Relaxed structures: CoFe

The crystal structure of CoFe was changed from Imma to Cmmm, CsCl type or C2/m. The composition was held, and the atoms and the lattice relaxed within each structure's symmetry.

CoFe (Imma), started as Imma, spin-polarized, relaxed in PBE:
{"group": "Imma", "cell": {"a": 2.831, "b": 4.017, "c": 8.065}, "sites": [["Co", "4e", 0, 0.25, 0.6231], ["Fe", "4e", 0, 0.25, 0.1249]]}
